Relaxed structures: B2NP

Hydrostatic pressure was applied to B2NP. The atoms and the lattice relaxed at each pressure.

B2NP (Cmm2), at 1 GPa, relaxed in r2SCAN+D3(BJ) (VASP):
{"group": "Cmm2", "cell": {"a": 2.818, "b": 7.038, "c": 5.013}, "sites": [["B", "2a", 0, 0, 0.0394], ["B", "2b", 0, 0.5, 0.4568], ["N", "2b", 0, 0.5, 0.1673], ["P", "2a", 0, 0, 0.6698]]}

B2NP (Cmm2), at 1 GPa, relaxed in PBE+D3(BJ) (Quantum ESPRESSO):
{"group": "Cmm2", "cell": {"a": 2.818, "b": 6.874, "c": 5.022}, "sites": [["B", "2a", 0, 0, 0.0397], ["B", "2b", 0, 0.5, 0.4563], ["N", "2b", 0, 0.5, 0.167], ["P", "2a", 0, 0, 0.6704]]}

B2NP (Cmm2), at 2 GPa, relaxed in r2SCAN+D3(BJ) (VASP):
{"group": "Cmm2", "cell": {"a": 2.814, "b": 6.872, "c": 5.005}, "sites": [["B", "2a", 0, 0, 0.0394], ["B", "2b", 0, 0.5, 0.4568], ["N", "2b", 0, 0.5, 0.1672], ["P", "2a", 0, 0, 0.6699]]}

B2NP (Cmm2), at 2 GPa, relaxed in PBE+D3(BJ) (Quantum ESPRESSO):
{"group": "Cmm2", "cell": {"a": 2.815, "b": 6.714, "c": 5.014}, "sites": [["B", "2a", 0, 0, 0.0397], ["B", "2b", 0, 0.5, 0.4564], ["N", "2b", 0, 0.5, 0.1668], ["P", "2a", 0, 0, 0.6705]]}

B2NP (Cmm2), at 3 GPa, relaxed in r2SCAN+D3(BJ) (VASP):
{"group": "Cmm2", "cell": {"a": 2.811, "b": 6.744, "c": 4.999}, "sites": [["B", "2a", 0, 0, 0.0394], ["B", "2b", 0, 0.5, 0.4569], ["N", "2b", 0, 0.5, 0.1671], ["P", "2a", 0, 0, 0.67]]}

B2NP (Cmm2), at 4 GPa, relaxed in r2SCAN+D3(BJ) (VASP):
{"group": "Cmm2", "cell": {"a": 2.807, "b": 6.633, "c": 4.992}, "sites": [["B", "2a", 0, 0, 0.0394], ["B", "2b", 0, 0.5, 0.4569], ["N", "2b", 0, 0.5, 0.167], ["P", "2a", 0, 0, 0.6701]]}

B2NP (Cmm2), at 4 GPa, relaxed in PBE+D3(BJ) (Quantum ESPRESSO):
{"group": "Cmm2", "cell": {"a": 2.807, "b": 6.438, "c": 5.001}, "sites": [["B", "2a", 0, 0, 0.0397], ["B", "2b", 0, 0.5, 0.4563], ["N", "2b", 0, 0.5, 0.1667], ["P", "2a", 0, 0, 0.6707]]}
